Relaxed structures: ScGe2SbTe5

In ScGe2SbTe5, one Sb atom in 4 was replaced by Hg or Pb. All runs used one cell of 36 atoms, in which the atoms and the lattice relaxed.

Hg substituting for Sb in ScGe2SbTe5 (P3m1), 1 in 4, relaxed in rev-vdW-DF2 (VASP):
{"group": "P3m1", "cell": {"a": 8.39, "c": 17.141}, "sites": [["Ge", "1b", "1/3", "2/3", 0.0992], ["Ge", "1c", "2/3", "1/3", 0.8913], ["Ge", "3d", 0.1656, 0.3313, 0.8949], ["Ge", "3d", 0.3333, 0.1666, 0.1022], ["Hg", "1a", 0, 0, 0.6671], ["Sb", "3d", 0.0031, 0.5016, 0.6722], ["Sc", "1a", 0, 0, 0.3188], ["Sc", "3d", 0.5001, 0.0002, 0.319], ["Te", "1a", 0, 0, 0.0096], ["Te", "1b", "1/3", "2/3", 0.4081], ["Te", "1b", "1/3", "2/3", 0.8046], ["Te", "1c", "2/3", "1/3", 0.2162], ["Te", "1c", "2/3", "1/3", 0.5726], ["Te", "3d", 0.1668, 0.3337, 0.2169], ["Te", "3d", 0.1697, 0.3394, 0.5758], ["Te", "3d", 0.3289, 0.1645, 0.8034], ["Te", "3d", 0.3332, 0.1666, 0.411], ["Te", "3d", 0.5006, 0.0012, 0.0088]]}

Pb substituting for Sb in ScGe2SbTe5 (P3m1), 1 in 4, relaxed in rev-vdW-DF2 (VASP):
{"group": "P3m1", "cell": {"a": 8.406, "c": 17.248}, "sites": [["Ge", "1b", "1/3", "2/3", 0.1038], ["Ge", "1c", "2/3", "1/3", 0.9], ["Ge", "3d", 0.1661, 0.3322, 0.8945], ["Ge", "3d", 0.3331, 0.1666, 0.1012], ["Pb", "1a", 0, 0, 0.6794], ["Sb", "3d", 0.0047, 0.5023, 0.669], ["Sc", "1a", 0, 0, 0.3191], ["Sc", "3d", 0.5006, 0.0011, 0.3174], ["Te", "1a", 0, 0, 0.0087], ["Te", "1b", "1/3", "2/3", 0.4048], ["Te", "1b", "1/3", "2/3", 0.8029], ["Te", "1c", "2/3", "1/3", 0.2157], ["Te", "1c", "2/3", "1/3", 0.5716], ["Te", "3d", 0.0015, 0.5008, 0.0107], ["Te", "3d", 0.1658, 0.3315, 0.2167], ["Te", "3d", 0.1689, 0.3378, 0.5713], ["Te", "3d", 0.3339, 0.1669, 0.4097], ["Te", "3d", 0.3392, 0.1696, 0.8076]]}
